Relaxed structures: MgPb2SnS4

A uniaxial stress strained MgPb2SnS4 along [100]. Positive strain is tensile. Indices refer to the conventional cell of the ordered crystal (P2/m). On the hexagonal axes of the simpler crystal in which Mg and Sn aren't told apart, [100] is of the type <10-10>. The atoms and the rest of the lattice relaxed, so that the only stress is the imposed one.

MgPb2SnS4 (P2/m), relaxed in LDA (VASP):
{"group": "P2/m", "cell": {"a": 6.892, "b": 3.981, "c": 6.979, "beta": 109.16}, "sites": [["Mg", "1f", 0, 0.5, 0.5], ["Pb", "1a", 0, 0, 0], ["Pb", "1e", 0.5, 0.5, 0], ["S", "2m", 0.2287, 0, 0.7219], ["S", "2n", 0.2439, 0.5, 0.2697], ["Sn", "1g", 0.5, 0, 0.5]]}

MgPb2SnS4 (P2/m), relaxed in SCAN (VASP):
{"group": "P2/m", "cell": {"a": 7.006, "b": 4.043, "c": 7.066, "beta": 109.13}, "sites": [["Mg", "1f", 0, 0.5, 0.5], ["Pb", "1a", 0, 0, 0], ["Pb", "1e", 0.5, 0.5, 0], ["S", "2m", 0.2275, 0, 0.7226], ["S", "2n", 0.2421, 0.5, 0.2697], ["Sn", "1g", 0.5, 0, 0.5]]}

MgPb2SnS4 (P2/m), relaxed in SCAN+rVV10 (VASP):
{"group": "P2/m", "cell": {"a": 6.993, "b": 4.027, "c": 7.068, "beta": 109.1}, "sites": [["Mg", "1f", 0, 0.5, 0.5], ["Pb", "1a", 0, 0, 0], ["Pb", "1e", 0.5, 0.5, 0], ["S", "2m", 0.2261, 0, 0.7209], ["S", "2n", 0.2424, 0.5, 0.2692], ["Sn", "1g", 0.5, 0, 0.5]]}

MgPb2SnS4 (P2/m), relaxed in HISS (our DFT code):
{"group": "P2/m", "cell": {"a": 7.037, "b": 4.043, "c": 7.06, "beta": 109.14}, "sites": [["Mg", "1f", 0, 0.5, 0.5], ["Pb", "1a", 0, 0, 0], ["Pb", "1e", 0.5, 0.5, 0], ["S", "2m", 0.2291, 0, 0.7241], ["S", "2n", 0.2424, 0.5, 0.2682], ["Sn", "1g", 0.5, 0, 0.5]]}

MgPb2SnS4 (P2/m), -1.2% uniaxial strain along [100], relaxed in r2SCAN (our DFT code):
{"group": "P2/m", "cell": {"a": 6.947, "b": 4.063, "c": 7.126, "beta": 109.09}, "sites": [["Mg", "1f", 0, 0.5, 0.5], ["Pb", "1a", 0, 0, 0], ["Pb", "1e", 0.5, 0.5, 0], ["S", "2m", 0.229, 0, 0.7224], ["S", "2n", 0.2421, 0.5, 0.2703], ["Sn", "1g", 0.5, 0, 0.5]]}

MgPb2SnS4 (P2/m), -1.2% uniaxial strain along [100], relaxed in PBEsol (our DFT code):
{"group": "P2/m", "cell": {"a": 6.869, "b": 4.024, "c": 7.064, "beta": 109.16}, "sites": [["Mg", "1f", 0, 0.5, 0.5], ["Pb", "1a", 0, 0, 0], ["Pb", "1e", 0.5, 0.5, 0], ["S", "2m", 0.2294, 0, 0.7226], ["S", "2n", 0.2434, 0.5, 0.2696], ["Sn", "1g", 0.5, 0, 0.5]]}

MgPb2SnS4 (P2/m), -1.2% uniaxial strain along [100], relaxed in LDA (VASP):
{"group": "P2/m", "cell": {"a": 6.809, "b": 3.991, "c": 7.017, "beta": 109.15}, "sites": [["Mg", "1f", 0, 0.5, 0.5], ["Pb", "1a", 0, 0, 0], ["Pb", "1e", 0.5, 0.5, 0], ["S", "2m", 0.2292, 0, 0.722], ["S", "2n", 0.2435, 0.5, 0.2701], ["Sn", "1g", 0.5, 0, 0.5]]}

MgPb2SnS4 (P2/m), -1.2% uniaxial strain along [100], relaxed in SCAN (VASP):
{"group": "P2/m", "cell": {"a": 6.922, "b": 4.053, "c": 7.098, "beta": 109.12}, "sites": [["Mg", "1f", 0, 0.5, 0.5], ["Pb", "1a", 0, 0, 0], ["Pb", "1e", 0.5, 0.5, 0], ["S", "2m", 0.2284, 0, 0.7226], ["S", "2n", 0.2416, 0.5, 0.2701], ["Sn", "1g", 0.5, 0, 0.5]]}

MgPb2SnS4 (P2/m), -1.2% uniaxial strain along [100], relaxed in SCAN+rVV10 (VASP):
{"group": "P2/m", "cell": {"a": 6.91, "b": 4.037, "c": 7.102, "beta": 109.09}, "sites": [["Mg", "1f", 0, 0.5, 0.5], ["Pb", "1a", 0, 0, 0], ["Pb", "1e", 0.5, 0.5, 0], ["S", "2m", 0.2267, 0, 0.7209], ["S", "2n", 0.2418, 0.5, 0.2695], ["Sn", "1g", 0.5, 0, 0.5]]}

MgPb2SnS4 (P2/m), -1.2% uniaxial strain along [100], relaxed in HSE06 (our DFT code):
{"group": "P2/m", "cell": {"a": 6.963, "b": 4.069, "c": 7.104, "beta": 109.1}, "sites": [["Mg", "1f", 0, 0.5, 0.5], ["Pb", "1a", 0, 0, 0], ["Pb", "1e", 0.5, 0.5, 0], ["S", "2m", 0.2289, 0, 0.7237], ["S", "2n", 0.2411, 0.5, 0.2695], ["Sn", "1g", 0.5, 0, 0.5]]}

MgPb2SnS4 (P2/m), -1.2% uniaxial strain along [100], relaxed in HISS (our DFT code):
{"group": "P2/m", "cell": {"a": 6.958, "b": 4.058, "c": 7.083, "beta": 109.1}, "sites": [["Mg", "1f", 0, 0.5, 0.5], ["Pb", "1a", 0, 0, 0], ["Pb", "1e", 0.5, 0.5, 0], ["S", "2m", 0.2296, 0, 0.7246], ["S", "2n", 0.2415, 0.5, 0.2688], ["Sn", "1g", 0.5, 0, 0.5]]}

MgPb2SnS4 (P2/m), +1.2% uniaxial strain along [100], relaxed in r2SCAN (our DFT code):
{"group": "P2/m", "cell": {"a": 7.066, "b": 4.044, "c": 7.116, "beta": 109.19}, "sites": [["Mg", "1e", 0.5, 0.5, 0], ["Pb", "1a", 0, 0, 0], ["Pb", "1f", 0, 0.5, 0.5], ["S", "2m", 0.278, 0, 0.7724], ["S", "2n", 0.2692, 0.5, 0.243], ["Sn", "1g", 0.5, 0, 0.5]]}

MgPb2SnS4 (P2/m), +1.2% uniaxial strain along [100], relaxed in PBEsol (our DFT code):
{"group": "P2/m", "cell": {"a": 6.992, "b": 4.005, "c": 7.036, "beta": 109.22}, "sites": [["Mg", "1e", 0.5, 0.5, 0], ["Pb", "1a", 0, 0, 0], ["Pb", "1f", 0, 0.5, 0.5], ["S", "2m", 0.2777, 0, 0.7716], ["S", "2n", 0.2687, 0.5, 0.2441], ["Sn", "1g", 0.5, 0, 0.5]]}

MgPb2SnS4 (P2/m), +1.2% uniaxial strain along [100], relaxed in LDA (VASP):
{"group": "P2/m", "cell": {"a": 6.942, "b": 3.971, "c": 6.974, "beta": 109.17}, "sites": [["Mg", "1e", 0.5, 0.5, 0], ["Pb", "1a", 0, 0, 0], ["Pb", "1f", 0, 0.5, 0.5], ["S", "2m", 0.2784, 0, 0.7719], ["S", "2n", 0.2691, 0.5, 0.2443], ["Sn", "1g", 0.5, 0, 0.5]]}

MgPb2SnS4 (P2/m), +1.2% uniaxial strain along [100], relaxed in SCAN (VASP):
{"group": "P2/m", "cell": {"a": 7.036, "b": 4.031, "c": 7.09, "beta": 109.18}, "sites": [["Mg", "1e", 0.5, 0.5, 0], ["Pb", "1a", 0, 0, 0], ["Pb", "1f", 0, 0.5, 0.5], ["S", "2m", 0.2776, 0, 0.7731], ["S", "2n", 0.2693, 0.5, 0.2427], ["Sn", "1g", 0.5, 0, 0.5]]}

MgPb2SnS4 (P2/m), +1.2% uniaxial strain along [100], relaxed in SCAN+rVV10 (VASP):
{"group": "P2/m", "cell": {"a": 7.033, "b": 4.014, "c": 7.078, "beta": 109.1}, "sites": [["Mg", "1e", 0.5, 0.5, 0], ["Pb", "1a", 0, 0, 0], ["Pb", "1f", 0, 0.5, 0.5], ["S", "2m", 0.2789, 0, 0.7729], ["S", "2n", 0.2692, 0.5, 0.2428], ["Sn", "1g", 0.5, 0, 0.5]]}

MgPb2SnS4 (P2/m), +1.2% uniaxial strain along [100], relaxed in HSE06 (our DFT code):
{"group": "P2/m", "cell": {"a": 7.046, "b": 4.04, "c": 7.132, "beta": 109.25}, "sites": [["Mg", "1e", 0.5, 0.5, 0], ["Pb", "1a", 0, 0, 0], ["Pb", "1f", 0, 0.5, 0.5], ["S", "2m", 0.2774, 0, 0.7722], ["S", "2n", 0.2684, 0.5, 0.243], ["Sn", "1g", 0.5, 0, 0.5]]}

MgPb2SnS4 (P2/m), +1.2% uniaxial strain along [100], relaxed in HISS (our DFT code):
{"group": "P2/m", "cell": {"a": 7.031, "b": 4.029, "c": 7.127, "beta": 109.27}, "sites": [["Mg", "1e", 0.5, 0.5, 0], ["Pb", "1a", 0, 0, 0], ["Pb", "1f", 0, 0.5, 0.5], ["S", "2m", 0.2765, 0, 0.7716], ["S", "2n", 0.2676, 0.5, 0.2435], ["Sn", "1g", 0.5, 0, 0.5]]}

MgPb2SnS4 (P2/m), +2.4% uniaxial strain along [100], relaxed in r2SCAN (our DFT code):
{"group": "P2/m", "cell": {"a": 7.039, "b": 4.033, "c": 7.2, "beta": 109.3}, "sites": [["Mg", "1e", 0.5, 0.5, 0], ["Pb", "1a", 0, 0, 0], ["Pb", "1f", 0, 0.5, 0.5], ["S", "2m", 0.2783, 0, 0.7731], ["S", "2n", 0.2686, 0.5, 0.2437], ["Sn", "1g", 0.5, 0, 0.5]]}

MgPb2SnS4 (P2/m), +2.4% uniaxial strain along [100], relaxed in PBEsol (our DFT code):
{"group": "P2/m", "cell": {"a": 6.962, "b": 3.99, "c": 7.12, "beta": 109.25}, "sites": [["Mg", "1e", 0.5, 0.5, 0], ["Pb", "1a", 0, 0, 0], ["Pb", "1f", 0, 0.5, 0.5], ["S", "2m", 0.2783, 0, 0.7725], ["S", "2n", 0.268, 0.5, 0.2448], ["Sn", "1g", 0.5, 0, 0.5]]}

MgPb2SnS4 (P2/m), +2.4% uniaxial strain along [100], relaxed in LDA (VASP):
{"group": "P2/m", "cell": {"a": 6.911, "b": 3.956, "c": 7.057, "beta": 109.18}, "sites": [["Mg", "1e", 0.5, 0.5, 0], ["Pb", "1a", 0, 0, 0], ["Pb", "1f", 0, 0.5, 0.5], ["S", "2m", 0.2789, 0, 0.7728], ["S", "2n", 0.2684, 0.5, 0.2449], ["Sn", "1g", 0.5, 0, 0.5]]}

MgPb2SnS4 (P2/m), +2.4% uniaxial strain along [100], relaxed in SCAN (VASP):
{"group": "P2/m", "cell": {"a": 7.008, "b": 4.02, "c": 7.175, "beta": 109.27}, "sites": [["Mg", "1e", 0.5, 0.5, 0], ["Pb", "1a", 0, 0, 0], ["Pb", "1f", 0, 0.5, 0.5], ["S", "2m", 0.2777, 0, 0.7736], ["S", "2n", 0.2687, 0.5, 0.2432], ["Sn", "1g", 0.5, 0, 0.5]]}

MgPb2SnS4 (P2/m), +2.4% uniaxial strain along [100], relaxed in SCAN+rVV10 (VASP):
{"group": "P2/m", "cell": {"a": 7.003, "b": 4.004, "c": 7.161, "beta": 109.21}, "sites": [["Mg", "1e", 0.5, 0.5, 0], ["Pb", "1a", 0, 0, 0], ["Pb", "1f", 0, 0.5, 0.5], ["S", "2m", 0.279, 0, 0.7735], ["S", "2n", 0.2685, 0.5, 0.2433], ["Sn", "1g", 0.5, 0, 0.5]]}

MgPb2SnS4 (P2/m), +2.4% uniaxial strain along [100], relaxed in HSE06 (our DFT code):
{"group": "P2/m", "cell": {"a": 7.02, "b": 4.029, "c": 7.217, "beta": 109.39}, "sites": [["Mg", "1e", 0.5, 0.5, 0], ["Pb", "1a", 0, 0, 0], ["Pb", "1f", 0, 0.5, 0.5], ["S", "2m", 0.2778, 0, 0.773], ["S", "2n", 0.2677, 0.5, 0.2438], ["Sn", "1g", 0.5, 0, 0.5]]}

MgPb2SnS4 (P2/m), +2.4% uniaxial strain along [100], relaxed in HISS (our DFT code):
{"group": "P2/m", "cell": {"a": 7.007, "b": 4.019, "c": 7.211, "beta": 109.43}, "sites": [["Mg", "1e", 0.5, 0.5, 0], ["Pb", "1a", 0, 0, 0], ["Pb", "1f", 0, 0.5, 0.5], ["S", "2m", 0.277, 0, 0.7724], ["S", "2n", 0.2669, 0.5, 0.2444], ["Sn", "1g", 0.5, 0, 0.5]]}

MgPb2SnS4 (P2/m), +2.4% uniaxial strain along [100], other dimensions held, relaxed in r2SCAN (our DFT code):
{"group": "P2/m", "cell": {"a": 7.113, "b": 4.053, "c": 7.2, "beta": 109.55}, "sites": [["Mg", "1e", 0.5, 0.5, 0], ["Pb", "1a", 0, 0, 0], ["Pb", "1f", 0, 0.5, 0.5], ["S", "2m", 0.2782, 0, 0.773], ["S", "2n", 0.2682, 0.5, 0.2438], ["Sn", "1g", 0.5, 0, 0.5]]}

MgPb2SnS4 (P2/m), +2.4% uniaxial strain along [100], other dimensions held, relaxed in PBEsol (our DFT code):
{"group": "P2/m", "cell": {"a": 7.046, "b": 4.014, "c": 7.12, "beta": 109.6}, "sites": [["Mg", "1e", 0.5, 0.5, 0], ["Pb", "1a", 0, 0, 0], ["Pb", "1f", 0, 0.5, 0.5], ["S", "2m", 0.2781, 0, 0.7723], ["S", "2n", 0.2675, 0.5, 0.245], ["Sn", "1g", 0.5, 0, 0.5]]}

MgPb2SnS4 (P2/m), +2.4% uniaxial strain along [100], other dimensions held, relaxed in LDA (VASP):
{"group": "P2/m", "cell": {"a": 6.998, "b": 3.981, "c": 7.057, "beta": 109.58}, "sites": [["Mg", "1e", 0.5, 0.5, 0], ["Pb", "1a", 0, 0, 0], ["Pb", "1f", 0, 0.5, 0.5], ["S", "2m", 0.2787, 0, 0.7727], ["S", "2n", 0.2678, 0.5, 0.2452], ["Sn", "1g", 0.5, 0, 0.5]]}

MgPb2SnS4 (P2/m), +2.4% uniaxial strain along [100], other dimensions held, relaxed in SCAN (VASP):
{"group": "P2/m", "cell": {"a": 7.084, "b": 4.043, "c": 7.175, "beta": 109.56}, "sites": [["Mg", "1e", 0.5, 0.5, 0], ["Pb", "1a", 0, 0, 0], ["Pb", "1f", 0, 0.5, 0.5], ["S", "2m", 0.2776, 0, 0.7734], ["S", "2n", 0.2685, 0.5, 0.2433], ["Sn", "1g", 0.5, 0, 0.5]]}

MgPb2SnS4 (P2/m), +2.4% uniaxial strain along [100], other dimensions held, relaxed in SCAN+rVV10 (VASP):
{"group": "P2/m", "cell": {"a": 7.086, "b": 4.027, "c": 7.161, "beta": 109.53}, "sites": [["Mg", "1e", 0.5, 0.5, 0], ["Pb", "1a", 0, 0, 0], ["Pb", "1f", 0, 0.5, 0.5], ["S", "2m", 0.2797, 0, 0.7742], ["S", "2n", 0.2678, 0.5, 0.2437], ["Sn", "1g", 0.5, 0, 0.5]]}

MgPb2SnS4 (P2/m), +2.4% uniaxial strain along [100], other dimensions held, relaxed in HSE06 (our DFT code):
{"group": "P2/m", "cell": {"a": 7.09, "b": 4.07, "c": 7.217, "beta": 109.77}, "sites": [["Mg", "1e", 0.5, 0.5, 0], ["Pb", "1a", 0, 0, 0], ["Pb", "1f", 0, 0.5, 0.5], ["S", "2m", 0.2773, 0, 0.7725], ["S", "2n", 0.2675, 0.5, 0.2436], ["Sn", "1g", 0.5, 0, 0.5]]}

MgPb2SnS4 (P2/m), +2.4% uniaxial strain along [100], other dimensions held, relaxed in HISS (our DFT code):
{"group": "P2/m", "cell": {"a": 7.074, "b": 4.066, "c": 7.211, "beta": 109.84}, "sites": [["Mg", "1e", 0.5, 0.5, 0], ["Pb", "1a", 0, 0, 0], ["Pb", "1f", 0, 0.5, 0.5], ["S", "2m", 0.2764, 0, 0.7719], ["S", "2n", 0.2667, 0.5, 0.2441], ["Sn", "1g", 0.5, 0, 0.5]]}
